Relaxed structures: W3Se5S

Biaxial strain was applied to a sheet of W3Se5S in its plane. Positive strain is tensile. Only the atoms relaxed in the strained cells.

A sheet of W3Se5S, +0.5% biaxial strain in its plane, relaxed in PBEsol (VASP):
9
Lattice="-4.8972 -2.8274 0 4.8972 -2.8274 0 0 0 16.3184" pbc="T T F"
Se 0 -1.885 6.462
Se 3.265 -1.885 6.462
S -3.265 -1.885 6.628
W 0.02 -3.781 8.139
W -3.265 -3.747 8.139
W -1.653 -0.954 8.139
Se -3.265 -1.885 9.849
Se 0 -1.885 9.807
Se 3.265 -1.885 9.807

A sheet of W3Se5S, +1% biaxial strain in its plane, relaxed in PBEsol (VASP):
9
Lattice="-4.9216 -2.8415 0 4.9216 -2.8415 0 0 0 16.3184" pbc="T T F"
Se 0 -1.894 6.468
Se 3.281 -1.894 6.468
S -3.281 -1.894 6.633
W -3.281 -3.764 8.14
W 0.021 -3.801 8.14
W -1.662 -0.959 8.14
Se -3.281 -1.894 9.844
Se 0 -1.894 9.801
Se 3.281 -1.894 9.801

A sheet of W3Se5S, +2% biaxial strain in its plane, relaxed in PBEsol (VASP):
9
Lattice="-4.9703 -2.8696 0 4.9703 -2.8696 0 0 0 16.3184" pbc="T T F"
Se 0 -1.913 6.481
Se 3.314 -1.913 6.481
S -3.314 -1.913 6.643
W -3.314 -3.799 8.14
W 0.024 -3.84 8.14
W -1.681 -0.97 8.14
Se -3.314 -1.913 9.835
Se 0 -1.913 9.787
Se 3.314 -1.913 9.787
